Relaxed structures: Mn2Fe5

Films of Mn2Fe5 were cut with (001), (010) or (100) faces. Each has the bulk's composition, and bare surfaces. Indices refer to the conventional cell of the ordered crystal (P-1). On the cubic axes of the simpler crystal in which Mn and Fe aren't told apart, (001) is of the type {310}, (010) is of the type {721} and (100) is of the type {210}. The in-plane lattice was held at the bulk's, and all atoms relaxed.

Mn2Fe5 (P-1), spin-polarized, relaxed in PBEsol:
{"group": "P-1", "cell": {"a": 4.619, "b": 5.57, "c": 6.198, "alpha": 90.06, "beta": 98.06, "gamma": 107.66}, "sites": [["Fe", "2i", 0.1415, 0.5348, 0.7138], ["Fe", "2i", 0.1421, 0.0365, 0.7129], ["Fe", "2i", 0.2861, 0.8216, 0.4294], ["Fe", "2i", 0.4264, 0.1064, 0.1422], ["Fe", "2i", 0.4274, 0.6081, 0.1414], ["Mn", "2i", 0.0021, 0.2506, 0.0018], ["Mn", "2i", 0.2932, 0.3268, 0.4275]]}

The (001) surface of Mn2Fe5 (P-1), 12.3 Å film, spin-polarized, relaxed in r2SCAN:
28
Lattice="4.7597 0.0016 0 -1.7402 5.4811 0 0 0 24.3939" pbc="T T F"
Mn 1.576 2.025 5.913
Fe 0.643 4.737 6.17
Fe 0.13 0.034 6.84
Fe -0.737 2.811 6.854
Fe 2.881 0.913 7.872
Fe 1.994 3.673 7.896
Mn 0.574 1.706 8.809
Mn -0.313 4.431 8.813
Fe 3.05 2.449 9.793
Fe 2.169 5.26 9.767
Fe 1.872 0.599 10.783
Fe 1.007 3.368 10.805
Fe -0.327 1.39 11.658
Mn -1.269 4.165 11.651
Mn 2.218 2.197 12.742
Fe 1.277 4.973 12.736
Fe 0.818 0.283 13.611
Fe -0.057 2.994 13.589
Fe 3.541 1.104 14.627
Fe 2.659 3.915 14.601
Mn 1.263 1.931 15.581
Mn 0.376 4.656 15.585
Fe 3.715 2.691 16.498
Fe 2.829 5.451 16.522
Fe 1.687 3.551 17.54
Fe 2.56 0.848 17.554
Fe 0.307 1.626 18.224
Mn -0.627 4.337 18.481

The (001) surface of Mn2Fe5 (P-1), 12.3 Å film, spin-polarized, relaxed in PBEsol:
28
Lattice="4.6187 0.0002 0 -1.6902 5.307 0 0 0 24.3939" pbc="T T F"
Mn 1.407 1.923 6.404
Fe 0.517 4.553 6.582
Fe 0.045 0.024 7.359
Fe -0.795 2.682 7.384
Fe 2.567 0.82 8.274
Fe 1.728 3.482 8.282
Mn 0.464 1.614 9.104
Mn -0.402 4.263 9.144
Fe 2.975 2.406 10.021
Fe 2.125 5.067 10.015
Fe 1.707 0.56 10.886
Fe 0.867 3.2 10.883
Mn -1.248 3.979 11.744
Fe -0.377 1.351 11.765
Fe 1.297 4.808 12.629
Mn 2.167 2.181 12.65
Fe 0.903 0.293 13.508
Fe 0.052 2.96 13.511
Fe 3.413 1.093 14.379
Fe 2.563 3.754 14.372
Mn 1.321 1.897 15.25
Mn 0.456 4.545 15.29
Fe 0.043 0.032 16.119
Fe -0.808 2.677 16.112
Fe 2.565 0.828 17.035
Fe 1.715 3.477 17.009
Fe 0.403 1.606 17.812
Mn -0.487 4.236 17.99

The (010) surface of Mn2Fe5 (P-1), 10.6 Å film, spin-polarized, relaxed in r2SCAN:
28
Lattice="6.4926 0.0523 0 -0.6407 4.7165 0 0 0 23.2358" pbc="T T F"
Fe 1.391 4.683 6.324
Fe 5.221 3.607 6.7
Mn 2.672 2.458 6.83
Mn -0.04 1.263 7.235
Fe 3.992 0.082 7.783
Fe 0.671 3.562 8.163
Fe 4.529 2.389 8.581
Fe 1.99 1.063 8.875
Fe 5.262 4.56 9.344
Fe 2.581 3.336 9.78
Mn 0.057 2.148 10.223
Mn 3.958 0.959 10.56
Fe 0.673 4.571 10.924
Fe 4.521 3.342 11.354
Fe 2.034 2.002 11.882
Fe 5.882 0.773 12.312
Mn 2.597 4.386 12.676
Mn 0.005 3.143 13.012
Fe 3.974 2.008 13.456
Fe 1.292 0.784 13.892
Fe 4.565 4.281 14.361
Fe 2.026 2.956 14.655
Fe 5.884 1.782 15.073
Fe 3.204 0.545 15.452
Mn 0.103 4.029 16
Mn 3.883 2.887 16.406
Fe 1.334 1.737 16.536
Fe 5.163 0.661 16.912

The (010) surface of Mn2Fe5 (P-1), 10.6 Å film, spin-polarized, relaxed in PBEsol:
28
Lattice="6.1983 0.0009 0 -0.6479 4.573 0 0 0 23.2358" pbc="T T F"
Fe 1.846 0.007 6.559
Fe 4.967 3.558 6.941
Mn 2.501 2.389 7.155
Mn 0.005 1.259 7.594
Fe 3.744 0.096 7.996
Fe 0.603 3.452 8.44
Fe 4.353 2.288 8.803
Fe 1.879 1.109 9.162
Fe 4.948 4.512 9.545
Fe 2.49 3.31 9.912
Mn -0.009 2.125 10.32
Mn 3.733 0.928 10.701
Fe 0.61 4.339 11.037
Fe 4.342 3.153 11.426
Fe 1.875 1.972 11.81
Fe 5.607 0.787 12.199
Mn 2.484 4.198 12.535
Mn 0.028 3 12.916
Fe 3.727 1.816 13.323
Fe 1.269 0.614 13.691
Fe 4.338 4.017 14.073
Fe 1.864 2.838 14.433
Fe 5.614 1.673 14.796
Fe 3.121 0.457 15.24
Mn 0.014 3.866 15.641
Mn 3.717 2.737 16.081
Fe 1.25 1.568 16.295
Fe 5.019 0.546 16.677

The (100) surface of Mn2Fe5 (P-1), 8.7 Å film, spin-polarized, relaxed in r2SCAN:
28
Lattice="5.7507 -0.0045 0 -0.012 6.4926 0 0 0 21.0738" pbc="T T F"
Fe 1.26 0.826 6.246
Fe 4.505 0.768 6.229
Mn 2.934 2.913 6.533
Fe 5.694 2.89 6.752
Fe 1.333 5.021 7.393
Fe 4.404 5.006 7.459
Mn 2.878 0.532 8.212
Mn 0.017 0.546 8.38
Fe 1.452 2.691 8.624
Fe 4.298 2.653 8.752
Fe 2.861 4.617 9.456
Mn 0.048 4.598 9.567
Fe 4.233 0.044 10.431
Fe 1.533 6.455 10.504
Fe 0.107 1.995 10.643
Fe 2.795 2.077 10.57
Mn 4.28 3.934 11.507
Fe 1.467 3.915 11.618
Fe 0.03 5.879 12.322
Fe 2.876 5.841 12.449
Mn 4.323 1.493 12.693
Mn 1.461 1.508 12.862
Fe 5.674 3.521 13.615
Fe 2.995 3.511 13.68
Fe 4.384 5.637 14.322
Mn 1.394 5.619 14.54
Fe 3.08 1.214 14.828
Fe 5.586 1.266 14.845

The (100) surface of Mn2Fe5 (P-1), 8.7 Å film, spin-polarized, relaxed in PBEsol:
28
Lattice="5.5696 0 0 -0.0067 6.1983 0 0 0 21.0738" pbc="T T F"
Fe 1.378 1.033 6.619
Fe 4.217 1.014 6.625
Mn 2.805 3.092 6.964
Fe 0.006 3.064 7.1
Fe 1.387 4.997 7.715
Fe 4.202 4.993 7.747
Mn 0.014 0.596 8.448
Mn 2.799 0.637 8.422
Fe 1.395 2.525 8.941
Fe 4.197 2.513 8.951
Fe 2.79 4.379 9.592
Mn 5.561 4.403 9.641
Fe 1.411 0.032 10.261
Fe 4.181 0.04 10.275
Fe 0.024 1.911 10.798
Fe 2.793 1.918 10.812
Mn 4.206 3.745 11.433
Fe 1.408 3.769 11.482
Fe 0.001 5.635 12.123
Fe 2.803 5.623 12.133
Mn 4.191 1.354 12.626
Mn 1.406 1.313 12.651
Fe 5.566 3.156 13.327
Fe 2.811 3.152 13.359
Fe 4.192 5.085 13.974
Mn 1.393 5.056 14.11
Fe 5.558 0.937 14.449
Fe 2.827 0.917 14.455
